Relaxed structures: Ti4Nb4Mo4CoCu3

In Ti4Nb4Mo4CoCu3, every Mo atom was replaced by Ta or W. Each began in the structure of Ti4Nb4Mo4CoCu3, and the atoms and the lattice relaxed within its symmetry.

Ti4Nb4Mo4CoCu3 (P-43m), spin-polarized, relaxed in r2SCAN:
{"group": "P-43m", "cell": {"a": 6.272}, "sites": [["Co", "1a", 0, 0, 0], ["Cu", "3c", 0, 0.5, 0.5], ["Mo", "1b", 0.5, 0.5, 0.5], ["Mo", "3d", 0, 0, 0.5], ["Nb", "4e", 0.2472, 0.2472, 0.7528], ["Ti", "4e", 0.2485, 0.2485, 0.2485]]}

Ti4Nb4Mo4CoCu3 (P-43m), spin-polarized, relaxed in HSE06:
{"group": "P-43m", "cell": {"a": 6.269}, "sites": [["Co", "1a", 0, 0, 0], ["Cu", "3c", 0, 0.5, 0.5], ["Mo", "1b", 0.5, 0.5, 0.5], ["Mo", "3d", 0, 0, 0.5], ["Nb", "4e", 0.2476, 0.2476, 0.7524], ["Ti", "4e", 0.2485, 0.2485, 0.2485]]}

Ti4Nb4Ta4CoCu3 (P-43m), spin-polarized, relaxed in PBEsol:
{"group": "P-43m", "cell": {"a": 6.296}, "sites": [["Co", "1a", 0, 0, 0], ["Cu", "3c", 0, 0.5, 0.5], ["Nb", "4e", 0.2461, 0.2461, 0.7539], ["Ta", "1b", 0.5, 0.5, 0.5], ["Ta", "3d", 0, 0, 0.5], ["Ti", "4e", 0.2486, 0.2486, 0.2486]]}

Ti4Nb4Ta4CoCu3 (P-43m), spin-polarized, relaxed in HSE06 (doubtful: the cells may be in different spin or electronic states, so their differences needn't come from the stated change):
{"group": "P-43m", "cell": {"a": 6.373}, "sites": [["Co", "1a", 0, 0, 0], ["Cu", "3c", 0, 0.5, 0.5], ["Nb", "4e", 0.2482, 0.2482, 0.7518], ["Ta", "1b", 0.5, 0.5, 0.5], ["Ta", "3d", 0, 0, 0.5], ["Ti", "4e", 0.2462, 0.2462, 0.2462]]}

Ti4Nb4W4CoCu3 (P-43m), spin-polarized, relaxed in PBEsol:
{"group": "P-43m", "cell": {"a": 6.235}, "sites": [["Co", "1a", 0, 0, 0], ["Cu", "3c", 0, 0.5, 0.5], ["Nb", "4e", 0.2471, 0.2471, 0.7529], ["Ti", "4e", 0.2484, 0.2484, 0.2484], ["W", "1b", 0.5, 0.5, 0.5], ["W", "3d", 0, 0, 0.5]]}

Ti4Nb4W4CoCu3 (P-43m), spin-polarized, relaxed in HSE06:
{"group": "P-43m", "cell": {"a": 6.288}, "sites": [["Co", "1a", 0, 0, 0], ["Cu", "3c", 0, 0.5, 0.5], ["Nb", "4e", 0.248, 0.248, 0.752], ["Ti", "4e", 0.2487, 0.2487, 0.2487], ["W", "1b", 0.5, 0.5, 0.5], ["W", "3d", 0, 0, 0.5]]}
